Relaxed structures from a DFT study of interstitial B in Al2O3 (R-3c)

They can include metastable forms and reference structures, such as a clean host or a free molecule. Learned potentials proposed many of the starting structures, and made any amorphous part.

A periodic cell (Al32BO48, charge +1), relaxed in DD-RSH-CAM:
81
Lattice="-4.7595 -8.2436 0 -9.5189 0 0 -4.7595 -2.7479 -8.6638" pbc="T T T"
Al -14.274 -8.22 -8.418
Al -9.51 -8.238 -8.418
Al -7.147 -4.111 -8.418
Al -11.896 -4.109 -8.091
O -13.35 -9.602 -7.589
O -15.932 -8.341 -7.58
O -11.168 -8.345 -7.588
O -8.786 -6.739 -7.581
O -6.213 -5.487 -7.581
O -6.413 -2.618 -7.589
O -8.608 -9.607 -7.539
O -13.539 -6.754 -7.539
O -10.948 -5.489 -7.495
O -13.565 -4.238 -7.495
O -8.783 -4.206 -7.539
O -11.175 -2.597 -7.496
Al -11.871 -6.876 -6.716
Al -7.137 -6.856 -6.741
Al -9.512 -2.703 -6.716
Al -4.788 -2.747 -6.716
Al -11.897 -9.604 -6.361
Al -16.675 -9.594 -6.236
Al -14.275 -5.504 -6.236
Al -9.498 -5.471 -6.235
O -15.034 -9.721 -5.448
O -10.303 -9.708 -5.37
O -12.604 -8.176 -5.369
O -7.866 -8.111 -5.41
O -15.207 -6.86 -5.41
O -10.427 -6.829 -5.448
O -12.616 -5.606 -5.387
O -7.857 -5.6 -5.409
O -10.24 -3.985 -5.387
O -5.468 -4.022 -5.448
O -12.833 -2.736 -5.387
O -8.023 -2.687 -5.369
Al -14.336 -8.239 -4.599
Al -9.494 -8.174 -4.599
Al -7.099 -4.155 -4.599
Al -11.896 -4.108 -4.532
Al -7.137 -6.857 -4.062
Al -11.889 -6.778 -4.098
Al -9.588 -2.767 -4.098
Al -4.694 -2.78 -4.098
Al -7.137 -1.361 -3.486
O -10.892 -8.107 -3.394
O -6.343 -2.978 -3.394
O -8.936 -1.237 -3.394
O -6.24 -8.224 -3.24
O -13.518 -6.999 -3.219
O -8.769 -6.947 -3.24
O -6.401 -5.396 -3.241
O -11.149 -5.34 -3.232
O -8.58 -4.067 -3.219
O -3.819 -4.14 -3.233
O -11.202 -2.843 -3.232
O -4.072 -1.256 -3.22
Al -9.493 -5.469 -2.394
Al -4.758 -5.51 -2.394
Al -2.401 -1.347 -2.394
Al -14.248 -8.266 -1.938
Al -9.562 -8.238 -1.938
Al -11.897 -4.109 -1.893
Al -7.121 -4.066 -1.938
B -7.135 -1.362 -1.545
O -7.884 -8.352 -1.082
O -10.26 -6.755 -1.08
O -5.469 -6.758 -1.083
O -12.818 -5.501 -1.062
O -8.058 -5.462 -1.082
O -10.23 -4.212 -1.061
O -5.486 -4.206 -1.079
O -3.123 -2.616 -1.062
O -10.426 -1.369 -1.079
O -12.63 -8.427 -0.905
O -7.791 -2.587 -0.905
O -5.749 -1.315 -0.905
Al -7.137 -6.857 -0.298
Al -11.886 -6.851 -0.197
Al -9.527 -2.728 -0.196
Al -4.757 -2.747 -0.197

A periodic cell (Al32BO48, net moment 1 μB), relaxed in DD-RSH-CAM:
81
Lattice="-4.7595 -8.2436 0 -9.5189 0 0 -4.7595 -2.7479 -8.6638" pbc="T T T"
Al -14.263 -8.27 -8.415
Al -9.491 -8.23 -8.428
Al -11.888 -4.128 -8.396
Al -7.111 -4.126 -8.368
O -13.35 -9.622 -7.558
O -8.577 -9.605 -7.577
O -15.916 -8.373 -7.573
O -11.131 -8.365 -7.581
O -13.464 -6.817 -7.593
O -8.773 -6.753 -7.573
O -6.174 -5.58 -7.63
O -10.937 -5.501 -7.571
O -13.543 -4.245 -7.562
O -11.169 -2.639 -7.564
O -6.39 -2.567 -7.648
O -8.762 -4.225 -7.529
Al -4.741 -2.689 -6.776
Al -11.788 -6.921 -6.725
Al -7.129 -6.883 -6.735
Al -9.536 -2.742 -6.705
Al -14.106 -5.746 -6.315
Al -16.656 -9.612 -6.236
Al -11.907 -9.641 -6.232
Al -9.522 -5.502 -6.233
O -6.222 -3.913 -5.797
O -10.237 -9.75 -5.396
O -15.051 -9.719 -5.381
O -12.611 -8.159 -5.397
O -7.871 -8.148 -5.398
O -15.206 -6.965 -5.443
O -10.393 -6.918 -5.411
O -12.472 -5.705 -5.435
O -7.937 -5.654 -5.353
O -10.269 -4.013 -5.388
O -12.816 -2.744 -5.406
O -8.198 -2.672 -5.347
B -5.241 -4.325 -5.084
Al -9.503 -8.253 -4.56
Al -11.922 -4.148 -4.558
Al -14.272 -8.255 -4.548
Al -7.417 -4.085 -4.489
Al -11.866 -6.885 -4.082
Al -7.145 -6.874 -4.088
Al -9.605 -2.687 -4.061
Al -4.723 -2.695 -3.905
O -13.538 -6.962 -3.254
O -6.421 -5.343 -3.275
O -10.962 -8.25 -3.226
O -6.215 -8.221 -3.218
O -8.785 -6.982 -3.219
O -11.153 -5.392 -3.233
O -8.663 -4.087 -3.198
O -11.181 -2.834 -3.205
O -6.463 -2.827 -3.183
O -8.813 -1.231 -3.211
O -4.014 -1.231 -3.195
O -3.742 -4.094 -3.104
Al -9.526 -5.506 -2.385
Al -4.738 -5.482 -2.4
Al -7.156 -1.346 -2.367
Al -2.361 -1.347 -2.347
Al -14.274 -8.219 -1.916
Al -9.505 -8.233 -1.895
Al -11.875 -4.113 -1.873
Al -7.123 -4.095 -1.878
O -12.62 -8.346 -1.066
O -7.86 -8.349 -1.062
O -10.233 -6.759 -1.06
O -5.468 -6.727 -1.099
O -8.043 -5.496 -1.084
O -10.223 -4.25 -1.065
O -5.468 -4.222 -1.07
O -10.432 -1.352 -1.062
O -5.671 -1.364 -1.051
O -12.802 -5.5 -1.047
O -7.87 -2.624 -1.043
O -3.089 -2.609 -1.035
Al -11.883 -6.868 -0.218
Al -7.117 -6.865 -0.241
Al -9.527 -2.738 -0.248
Al -4.735 -2.734 -0.207

A periodic cell (Al32BO48, charge -1), relaxed in DD-RSH-CAM:
81
Lattice="-4.7595 -8.2436 0 -9.5189 0 0 -4.7595 -2.7479 -8.6638" pbc="T T T"
Al -14.265 -8.26 -8.409
Al -9.492 -8.23 -8.43
Al -11.888 -4.128 -8.389
Al -7.08 -4.124 -8.296
O -6.388 -2.509 -7.709
O -13.358 -9.613 -7.555
O -8.583 -9.608 -7.581
O -15.918 -8.38 -7.575
O -11.137 -8.336 -7.597
O -13.471 -6.809 -7.563
O -8.771 -6.753 -7.569
O -6.183 -5.614 -7.649
O -10.928 -5.496 -7.564
O -13.535 -4.216 -7.613
O -11.159 -2.637 -7.574
O -8.755 -4.22 -7.517
Al -4.763 -2.707 -6.763
Al -11.786 -6.913 -6.718
Al -7.123 -6.89 -6.727
Al -9.539 -2.736 -6.694
Al -16.665 -9.621 -6.238
Al -11.9 -9.645 -6.243
Al -14.112 -5.756 -6.229
Al -9.505 -5.504 -6.216
O -6.27 -3.842 -5.949
O -15.058 -9.732 -5.379
O -10.253 -9.713 -5.422
O -12.608 -8.165 -5.392
O -7.877 -8.159 -5.398
O -15.22 -7.026 -5.43
O -10.374 -6.924 -5.406
O -12.433 -5.717 -5.42
O -7.909 -5.656 -5.354
O -10.265 -4.019 -5.383
O -12.785 -2.754 -5.44
O -8.21 -2.65 -5.333
B -5.244 -4.272 -5.151
Al -9.499 -8.278 -4.562
Al -11.935 -4.143 -4.56
Al -14.272 -8.28 -4.542
Al -7.325 -4.037 -4.516
Al -11.856 -6.886 -4.079
Al -7.139 -6.872 -4.086
Al -9.596 -2.712 -4.056
Al -4.787 -2.759 -3.903
O -13.537 -6.97 -3.258
O -6.423 -5.353 -3.253
O -10.967 -8.249 -3.218
O -6.224 -8.233 -3.204
O -8.784 -6.993 -3.22
O -11.134 -5.401 -3.225
O -8.639 -4.098 -3.218
O -11.173 -2.84 -3.194
O -4.038 -1.265 -3.202
O -8.827 -1.235 -3.202
O -3.716 -4.121 -3.098
O -6.508 -2.796 -3.142
Al -9.512 -5.505 -2.388
Al -4.74 -5.482 -2.417
Al -2.382 -1.36 -2.327
Al -7.174 -1.33 -2.349
Al -14.291 -8.223 -1.911
Al -9.511 -8.239 -1.901
Al -11.865 -4.119 -1.87
Al -7.128 -4.086 -1.887
O -12.623 -8.336 -1.079
O -7.876 -8.344 -1.075
O -10.231 -6.759 -1.059
O -5.467 -6.714 -1.115
O -8.046 -5.489 -1.082
O -10.209 -4.25 -1.063
O -5.465 -4.211 -1.074
O -12.797 -5.501 -1.04
O -7.874 -2.628 -1.028
O -3.092 -2.614 -1.033
O -10.44 -1.353 -1.049
O -5.676 -1.359 -1.037
Al -7.124 -6.857 -0.263
Al -11.884 -6.869 -0.215
Al -9.52 -2.731 -0.211
Al -4.728 -2.73 -0.202

A periodic cell (Al32BO48, charge -2, net moment 1 μB), relaxed in DD-RSH-CAM:
81
Lattice="-4.7595 -8.2436 0 -9.5189 0 0 -4.7595 -2.7479 -8.6638" pbc="T T T"
Al -14.284 -8.205 -8.423
Al -9.543 -8.17 -8.442
Al -7.165 -4.104 -8.442
Al -11.957 -4.007 -8.027
O -8.641 -9.524 -7.743
O -13.759 -4.209 -7.712
O -11.029 -2.455 -7.73
O -13.35 -9.573 -7.58
O -15.93 -8.256 -7.577
O -11.189 -8.322 -7.588
O -13.558 -6.727 -7.561
O -8.805 -6.704 -7.576
O -10.97 -5.506 -7.553
O -6.271 -5.483 -7.601
O -8.804 -4.197 -7.573
O -6.452 -2.594 -7.604
Al -4.808 -2.588 -6.802
Al -11.915 -6.877 -6.687
Al -7.157 -6.788 -6.732
Al -9.505 -2.705 -6.71
Al -16.607 -9.43 -6.313
Al -11.923 -9.601 -6.246
Al -14.293 -5.46 -6.249
Al -9.502 -5.483 -6.228
O -12.126 -3.82 -6.227
O -10.312 -9.66 -5.452
B -12.73 -2.748 -5.52
O -14.929 -9.696 -5.423
O -12.63 -8.176 -5.386
O -7.885 -8.013 -5.432
O -15.208 -6.859 -5.406
O -10.444 -6.872 -5.397
O -7.855 -5.575 -5.406
O -5.552 -4.057 -5.399
O -8.028 -2.722 -5.403
O -12.707 -5.81 -5.291
O -10.055 -4.04 -5.292
Al -9.518 -8.275 -4.578
Al -14.275 -8.238 -4.556
Al -11.85 -4.278 -4.559
Al -7.138 -4.097 -4.552
Al -11.915 -6.941 -4.053
Al -7.147 -6.852 -4.1
Al -4.678 -2.862 -4.074
Al -9.506 -2.751 -4.059
O -6.231 -8.253 -3.275
O -10.983 -8.256 -3.213
O -13.566 -7.033 -3.2
O -8.791 -6.97 -3.247
O -11.165 -5.418 -3.243
O -6.421 -5.399 -3.222
O -8.566 -4.123 -3.214
O -11.123 -2.884 -3.164
O -6.384 -2.873 -3.225
O -8.787 -1.273 -3.209
O -4.038 -1.237 -3.247
O -3.862 -4.208 -3.111
Al -9.515 -5.493 -2.401
Al -4.783 -5.539 -2.374
Al -2.39 -1.382 -2.435
Al -7.128 -1.398 -2.283
Al -14.28 -8.26 -1.915
Al -9.529 -8.242 -1.927
Al -11.926 -4.105 -1.914
Al -7.143 -4.112 -1.915
O -12.643 -8.357 -1.06
O -7.886 -8.331 -1.081
O -5.527 -6.752 -1.11
O -10.246 -6.708 -1.121
O -12.817 -5.478 -1.084
O -8.072 -5.482 -1.07
O -10.254 -4.225 -1.071
O -7.886 -2.664 -1.091
O -3.14 -2.612 -1.074
O -10.495 -1.357 -1.113
O -5.662 -1.364 -1.089
O -5.51 -4.228 -1.044
Al -11.915 -6.854 -0.289
Al -9.53 -2.716 -0.273
Al -7.158 -6.849 -0.236
Al -4.804 -2.702 -0.227

A periodic cell (Al32BO48, charge -3), relaxed in DD-RSH-CAM:
81
Lattice="-4.7595 -8.2436 0 -9.5189 0 0 -4.7595 -2.7479 -8.6638" pbc="T T T"
Al -11.885 -4.083 -8.474
Al -7.166 -4.096 -8.466
Al -14.363 -8.169 -8.415
Al -9.625 -8.1 -8.433
O -13.463 -9.532 -7.574
O -8.521 -9.466 -7.565
O -15.935 -8.295 -7.581
O -13.557 -6.697 -7.631
O -8.821 -6.689 -7.591
O -11.005 -5.435 -7.569
O -6.223 -5.43 -7.614
O -13.543 -4.211 -7.619
O -8.835 -4.166 -7.644
O -11.185 -2.601 -7.604
O -11.244 -8.263 -7.419
O -6.664 -2.607 -7.411
Al -4.844 -2.616 -7.253
Al -11.951 -6.789 -6.719
Al -9.548 -2.704 -6.74
Al -7.149 -6.832 -6.535
Al -16.699 -9.586 -6.259
Al -9.527 -5.457 -6.291
Al -14.307 -5.411 -6.282
Al -11.892 -9.589 -6.115
O -7.896 -8.147 -5.495
O -15.117 -6.817 -5.54
O -12.612 -5.57 -5.466
O -7.925 -5.491 -5.539
O -10.256 -3.974 -5.454
O -15.015 -9.702 -5.426
O -10.231 -9.685 -5.423
O -12.647 -8.108 -5.394
O -10.414 -6.822 -5.38
O -5.526 -4.029 -5.383
O -12.794 -2.743 -5.425
O -8.107 -2.717 -5.372
Al -9.401 -8.21 -4.591
Al -14.356 -8.128 -4.624
Al -7.162 -4.212 -4.581
Al -11.902 -4.097 -4.616
Al -4.766 -2.752 -4.25
Al -11.847 -6.873 -4.127
Al -9.502 -2.725 -4.118
O -13.478 -6.977 -3.375
O -6.208 -8.386 -3.294
O -10.902 -8.219 -3.282
O -11.138 -5.383 -3.29
O -8.609 -4.101 -3.254
O -3.821 -4.128 -3.29
O -11.172 -2.909 -3.316
O -6.402 -2.822 -3.281
O -8.738 -1.277 -3.258
O -4.025 -1.27 -3.299
O -6.416 -5.294 -3.177
O -8.714 -6.963 -3.094
Al -6.944 -6.912 -2.611
Al -2.412 -1.482 -2.454
Al -7.067 -1.354 -2.452
Al -4.625 -5.558 -2.395
Al -9.533 -5.451 -2.388
Al -14.201 -8.428 -1.952
Al -11.885 -4.099 -1.973
Al -9.544 -8.228 -1.925
Al -7.093 -4.04 -1.925
O -10.514 -1.642 -1.261
O -12.446 -8.349 -1.192
O -7.919 -8.425 -1.117
B -5.601 -6.766 -1.05
O -10.253 -6.731 -1.077
O -12.704 -5.435 -1.147
O -8.141 -5.377 -1.067
O -10.272 -4.233 -1.103
O -3.152 -2.659 -1.129
O -7.869 -2.592 -1.098
O -5.658 -1.362 -1.108
O -5.514 -4.062 -1.049
O -5.07 -7.966 -0.348
Al -11.913 -6.8 -0.251
Al -9.543 -2.762 -0.262
Al -4.745 -2.686 -0.241
Al -7.273 -6.718 -0.034

A periodic cell (Al32BO48, charge -2, net moment 1 μB), relaxed in HSE06:
81
Lattice="-4.7595 -8.2436 0 -9.5189 0 0 -4.7595 -2.7479 -8.6638" pbc="T T T"
Al -11.887 -4.107 -8.473
Al -7.173 -4.111 -8.451
Al -14.336 -8.191 -8.433
Al -9.62 -8.145 -8.375
O -13.442 -9.565 -7.577
O -15.908 -8.302 -7.561
O -13.581 -6.726 -7.588
O -8.803 -6.704 -7.564
O -10.995 -5.466 -7.58
O -6.238 -5.471 -7.593
O -13.535 -4.248 -7.601
O -8.83 -4.215 -7.584
O -11.188 -2.616 -7.598
O -8.514 -9.412 -7.438
O -11.223 -8.28 -7.432
O -6.644 -2.68 -7.422
Al -4.823 -2.646 -7.077
Al -11.944 -6.816 -6.722
Al -7.145 -6.843 -6.725
Al -9.543 -2.726 -6.737
Al -9.526 -5.47 -6.265
Al -14.291 -5.441 -6.273
Al -16.676 -9.588 -6.226
Al -11.912 -9.601 -6.214
O -15.017 -9.718 -5.424
O -10.241 -9.719 -5.439
O -12.645 -8.128 -5.418
O -7.854 -8.078 -5.381
O -15.201 -6.831 -5.425
O -10.424 -6.835 -5.396
O -12.623 -5.586 -5.448
O -7.879 -5.578 -5.418
O -10.26 -3.999 -5.428
O -5.504 -4.016 -5.422
O -12.799 -2.746 -5.421
O -8.105 -2.729 -5.375
Al -14.279 -8.216 -4.586
Al -9.504 -8.249 -4.587
Al -11.911 -4.114 -4.586
Al -7.136 -4.109 -4.576
Al -4.746 -2.769 -4.2
Al -11.853 -6.87 -4.126
Al -7.126 -6.862 -4.063
Al -9.526 -2.746 -4.098
O -13.467 -7 -3.38
O -10.93 -8.253 -3.302
O -6.219 -8.297 -3.333
O -11.155 -5.382 -3.273
O -6.421 -5.367 -3.256
O -8.61 -4.114 -3.252
O -3.846 -4.149 -3.271
O -11.187 -2.88 -3.288
O -6.395 -2.858 -3.285
O -8.762 -1.281 -3.261
O -4.024 -1.272 -3.288
O -8.777 -6.969 -3.225
Al -4.714 -5.618 -2.413
Al -9.53 -5.48 -2.397
Al -7.077 -1.393 -2.447
Al -2.385 -1.381 -2.435
Al -14.175 -8.343 -1.943
Al -9.531 -8.24 -1.942
Al -11.923 -4.107 -1.948
Al -7.116 -4.142 -1.927
O -12.414 -8.376 -1.211
O -10.504 -1.549 -1.207
O -7.936 -8.401 -1.075
O -10.258 -6.748 -1.09
O -12.758 -5.46 -1.087
O -8.149 -5.422 -1.065
O -10.284 -4.225 -1.095
O -5.51 -4.149 -1.062
O -7.863 -2.638 -1.105
O -3.145 -2.65 -1.097
O -5.643 -1.394 -1.109
B -5.543 -6.838 -0.992
Al -9.531 -2.752 -0.27
O -4.905 -7.888 -0.242
Al -11.931 -6.842 -0.238
Al -7.311 -6.822 -0.184
Al -4.759 -2.724 -0.249

A periodic cell (Al32BO48, charge -2, atomic moments summing to 0.6 μB), relaxed in r2SCAN:
81
Lattice="-4.7595 -8.2436 0 -9.5189 0 0 -4.7595 -2.7479 -8.6638" pbc="T T T"
Al -14.284 -8.211 -8.423
Al -9.543 -8.176 -8.437
Al -7.158 -4.105 -8.437
Al -11.953 -4.013 -8.062
O -8.631 -9.537 -7.729
O -13.762 -4.201 -7.717
O -11.013 -2.455 -7.742
O -13.351 -9.577 -7.577
O -15.93 -8.253 -7.587
O -11.186 -8.323 -7.586
O -13.555 -6.729 -7.567
O -8.803 -6.715 -7.574
O -10.972 -5.517 -7.564
O -6.267 -5.487 -7.602
O -8.801 -4.202 -7.569
O -6.45 -2.6 -7.597
Al -4.791 -2.596 -6.781
Al -11.918 -6.875 -6.69
Al -7.154 -6.798 -6.731
Al -9.508 -2.715 -6.708
Al -11.921 -9.606 -6.252
Al -16.617 -9.448 -6.315
Al -14.293 -5.456 -6.258
Al -9.507 -5.49 -6.229
O -12.114 -3.813 -6.249
B -12.735 -2.745 -5.5
O -14.949 -9.7 -5.423
O -10.31 -9.667 -5.439
O -12.634 -8.176 -5.39
O -7.891 -8.026 -5.431
O -15.206 -6.86 -5.407
O -10.445 -6.872 -5.396
O -7.855 -5.577 -5.404
O -5.548 -4.049 -5.405
O -8.033 -2.722 -5.402
O -12.72 -5.796 -5.292
O -10.06 -4.049 -5.284
Al -9.519 -8.274 -4.573
Al -14.279 -8.234 -4.556
Al -11.863 -4.253 -4.543
Al -7.139 -4.092 -4.55
Al -11.917 -6.932 -4.053
Al -7.146 -6.85 -4.099
Al -4.68 -2.849 -4.083
Al -9.509 -2.746 -4.061
O -6.235 -8.248 -3.271
O -10.985 -8.254 -3.216
O -13.565 -7.024 -3.198
O -8.789 -6.969 -3.247
O -11.168 -5.419 -3.234
O -6.42 -5.395 -3.222
O -8.567 -4.115 -3.211
O -11.122 -2.883 -3.166
O -6.387 -2.861 -3.227
O -8.787 -1.271 -3.214
O -4.04 -1.242 -3.247
O -3.861 -4.195 -3.12
Al -9.513 -5.488 -2.404
Al -4.782 -5.536 -2.375
Al -2.394 -1.381 -2.434
Al -7.129 -1.393 -2.293
Al -14.282 -8.26 -1.909
Al -9.532 -8.239 -1.923
Al -11.922 -4.107 -1.909
Al -7.139 -4.109 -1.912
O -12.64 -8.351 -1.063
O -7.886 -8.332 -1.081
O -5.527 -6.755 -1.105
O -10.243 -6.709 -1.124
O -12.819 -5.478 -1.081
O -8.067 -5.483 -1.071
O -10.254 -4.224 -1.075
O -7.884 -2.659 -1.084
O -3.14 -2.618 -1.073
O -10.493 -1.362 -1.114
O -5.666 -1.364 -1.083
O -5.509 -4.229 -1.047
Al -11.906 -6.85 -0.287
Al -9.531 -2.721 -0.274
Al -7.156 -6.851 -0.234
Al -4.802 -2.707 -0.229

A periodic cell (Al32BO48, charge -2, net moment 1 μB), relaxed in DD-RSH-CAM:
81
Lattice="-4.7595 -8.2436 0 -9.5189 0 0 -4.7595 -2.7479 -8.6638" pbc="T T T"
Al -11.884 -4.111 -8.475
Al -7.183 -4.112 -8.452
Al -14.341 -8.187 -8.43
Al -9.633 -8.121 -8.36
O -13.44 -9.567 -7.584
O -15.912 -8.301 -7.56
O -13.588 -6.718 -7.586
O -8.805 -6.7 -7.558
O -10.995 -5.462 -7.574
O -6.24 -5.466 -7.589
O -13.543 -4.243 -7.608
O -8.831 -4.215 -7.582
O -11.192 -2.613 -7.601
O -8.512 -9.423 -7.45
O -11.228 -8.269 -7.418
O -6.638 -2.667 -7.432
Al -4.829 -2.64 -7.134
Al -11.95 -6.812 -6.719
Al -7.141 -6.839 -6.719
Al -9.549 -2.724 -6.738
Al -9.528 -5.469 -6.262
Al -14.296 -5.434 -6.27
Al -16.681 -9.592 -6.225
Al -11.904 -9.596 -6.209
O -12.622 -5.587 -5.453
O -15.012 -9.72 -5.426
O -10.239 -9.717 -5.438
O -12.646 -8.128 -5.414
O -7.857 -8.077 -5.385
O -15.207 -6.831 -5.424
O -10.428 -6.834 -5.388
O -7.881 -5.58 -5.417
O -10.255 -3.995 -5.428
O -5.508 -4.023 -5.409
O -12.789 -2.747 -5.407
O -8.107 -2.725 -5.376
Al -9.503 -8.251 -4.583
Al -14.279 -8.211 -4.584
Al -11.906 -4.114 -4.583
Al -7.136 -4.112 -4.571
Al -4.744 -2.769 -4.215
Al -11.849 -6.871 -4.124
Al -7.127 -6.865 -4.063
Al -9.523 -2.75 -4.097
O -13.462 -7.002 -3.386
O -10.922 -8.255 -3.297
O -6.217 -8.296 -3.334
O -11.151 -5.382 -3.276
O -6.428 -5.365 -3.251
O -3.837 -4.151 -3.272
O -8.605 -4.115 -3.251
O -11.183 -2.885 -3.283
O -6.396 -2.859 -3.285
O -8.763 -1.284 -3.255
O -4.022 -1.27 -3.289
O -8.774 -6.973 -3.223
Al -4.701 -5.624 -2.424
Al -9.53 -5.48 -2.398
Al -7.069 -1.396 -2.445
Al -2.383 -1.386 -2.439
Al -14.168 -8.364 -1.939
Al -9.526 -8.243 -1.942
Al -11.921 -4.111 -1.946
Al -7.113 -4.138 -1.92
O -12.413 -8.388 -1.206
O -10.513 -1.556 -1.206
O -7.937 -8.407 -1.075
O -10.255 -6.747 -1.092
O -12.749 -5.465 -1.099
O -8.157 -5.422 -1.066
O -10.283 -4.229 -1.092
O -3.148 -2.654 -1.095
O -7.866 -2.636 -1.101
O -5.644 -1.394 -1.112
B -5.533 -6.837 -0.978
O -5.517 -4.144 -1.046
O -4.908 -7.897 -0.271
Al -9.538 -2.756 -0.27
Al -4.762 -2.719 -0.252
Al -11.922 -6.839 -0.249
Al -7.328 -6.821 -0.185

A periodic cell (Al32BO48, atomic moments summing to 0.7 μB), relaxed in r2SCAN:
81
Lattice="-4.7595 -8.2436 0 -9.5189 0 0 -4.7595 -2.7479 -8.6638" pbc="T T T"
Al -14.278 -8.226 -8.459
Al -9.529 -8.355 -8.436
Al -11.946 -4.115 -8.398
Al -7.133 -4.132 -8.427
O -8.608 -9.654 -7.581
O -13.379 -9.636 -7.637
O -15.926 -8.36 -7.6
O -11.183 -8.388 -7.591
O -8.785 -6.866 -7.56
O -13.548 -6.762 -7.6
O -10.969 -5.504 -7.603
O -6.209 -5.515 -7.592
O -13.567 -4.241 -7.588
O -6.421 -2.645 -7.592
O -8.734 -4.312 -7.529
O -11.248 -2.625 -7.508
Al -11.899 -6.882 -6.771
Al -9.531 -2.775 -6.798
Al -7.124 -6.893 -6.748
Al -4.782 -2.766 -6.737
Al -16.674 -9.631 -6.254
Al -11.926 -9.633 -6.288
Al -14.285 -5.508 -6.28
Al -9.522 -5.491 -6.252
O -10.453 -6.866 -5.452
O -8.092 -2.756 -5.463
O -15.017 -9.731 -5.438
O -10.271 -9.737 -5.427
O -7.877 -8.151 -5.412
O -12.639 -8.137 -5.446
O -15.203 -6.882 -5.438
O -12.637 -5.607 -5.435
O -7.867 -5.64 -5.432
O -10.273 -4.015 -5.439
O -5.496 -4.031 -5.45
O -12.859 -2.745 -5.397
Al -14.29 -8.251 -4.604
Al -9.548 -8.244 -4.619
Al -11.923 -4.113 -4.586
Al -7.158 -4.142 -4.628
Al -9.55 -2.75 -4.151
Al -7.126 -6.872 -4.113
Al -11.917 -6.841 -4.127
Al -4.784 -2.759 -4.095
O -6.482 -2.919 -3.388
O -6.217 -8.25 -3.278
O -10.976 -8.183 -3.304
O -13.553 -6.993 -3.271
O -8.788 -6.903 -3.307
O -11.183 -5.353 -3.289
O -6.409 -5.404 -3.269
O -8.611 -4.098 -3.295
O -11.188 -2.851 -3.279
O -8.824 -1.265 -3.3
O -3.862 -4.122 -3.243
O -4.06 -1.238 -3.223
Al -7.193 -1.379 -2.578
Al -4.764 -5.528 -2.415
Al -9.527 -5.396 -2.439
Al -2.371 -1.375 -2.412
Al -9.422 -7.997 -2.011
Al -14.271 -8.266 -1.94
Al -11.896 -4.136 -1.948
Al -7.106 -4.113 -1.946
B -5.534 -1.745 -1.413
O -10.258 -6.609 -1.155
O -12.606 -8.373 -1.105
O -7.798 -8.323 -1.147
O -5.472 -6.825 -1.089
O -12.808 -5.523 -1.1
O -8.05 -5.481 -1.114
O -5.492 -4.404 -1.062
O -10.239 -4.189 -1.117
O -3.031 -2.675 -1.058
O -7.874 -2.642 -1.098
O -10.428 -1.378 -1.099
O -5.382 -0.689 -0.66
Al -11.876 -6.876 -0.261
Al -7.135 -6.868 -0.269
Al -9.523 -2.744 -0.261
Al -4.638 -3.009 -0.184

A periodic cell (Al32BO48, charge -2, atomic moments summing to 0.7 μB), relaxed in r2SCAN:
81
Lattice="-4.7595 -8.2436 0 -9.5189 0 0 -4.7595 -2.7479 -8.6638" pbc="T T T"
Al -14.247 -8.258 -8.42
Al -9.491 -8.233 -8.435
Al -11.834 -4.135 -8.436
Al -7.021 -4.126 -8.092
O -15.657 -5.723 -7.741
O -13.464 -4.241 -7.727
O -6.275 -2.455 -7.726
O -13.329 -9.628 -7.564
O -8.549 -9.602 -7.595
O -15.895 -8.38 -7.578
O -11.135 -8.313 -7.603
O -13.462 -6.807 -7.587
O -8.758 -6.762 -7.569
O -10.935 -5.506 -7.575
O -8.815 -4.226 -7.561
O -11.137 -2.639 -7.584
Al -4.63 -2.787 -6.781
Al -11.825 -6.894 -6.731
Al -7.113 -6.892 -6.71
Al -9.516 -2.729 -6.688
Al -16.637 -9.606 -6.251
Al -11.861 -9.631 -6.257
Al -14.149 -5.618 -6.314
O -6.762 -4.068 -6.263
Al -9.516 -5.51 -6.228
B -5.528 -4.098 -5.499
O -15.044 -9.703 -5.386
O -10.247 -9.659 -5.413
O -7.862 -8.172 -5.401
O -12.615 -8.134 -5.408
O -15.201 -6.947 -5.426
O -10.416 -6.898 -5.403
O -12.518 -5.649 -5.432
O -10.249 -4.009 -5.392
O -12.736 -2.72 -5.431
O -7.987 -5.748 -5.29
O -8.184 -2.575 -5.286
Al -9.494 -8.258 -4.55
Al -14.269 -8.249 -4.556
Al -11.927 -4.11 -4.576
Al -7.272 -4.082 -4.553
Al -11.877 -6.875 -4.099
Al -7.138 -6.878 -4.065
Al -4.882 -2.772 -4.086
Al -9.567 -2.703 -4.051
O -13.541 -6.964 -3.269
O -10.982 -8.233 -3.224
O -6.229 -8.244 -3.21
O -8.795 -7.008 -3.211
O -11.161 -5.389 -3.249
O -6.455 -5.415 -3.163
O -8.631 -4.107 -3.237
O -3.812 -4.122 -3.239
O -11.178 -2.847 -3.21
O -4.049 -1.285 -3.227
O -8.823 -1.226 -3.196
O -6.464 -2.795 -3.121
Al -9.516 -5.506 -2.406
Al -4.758 -5.482 -2.435
Al -7.163 -1.335 -2.373
Al -2.403 -1.371 -2.3
Al -14.291 -8.231 -1.909
Al -9.506 -8.249 -1.912
Al -11.886 -4.114 -1.916
Al -7.113 -4.107 -1.916
O -12.607 -8.325 -1.1
O -7.877 -8.338 -1.072
O -10.234 -6.764 -1.07
O -5.449 -6.717 -1.115
O -12.789 -5.492 -1.08
O -8.049 -5.493 -1.077
O -10.203 -4.266 -1.122
O -5.455 -4.215 -1.075
O -3.104 -2.651 -1.074
O -7.856 -2.65 -1.081
O -10.434 -1.363 -1.056
O -5.666 -1.358 -1.049
Al -7.108 -6.865 -0.276
Al -9.498 -2.753 -0.282
Al -11.874 -6.864 -0.231
Al -4.706 -2.732 -0.225
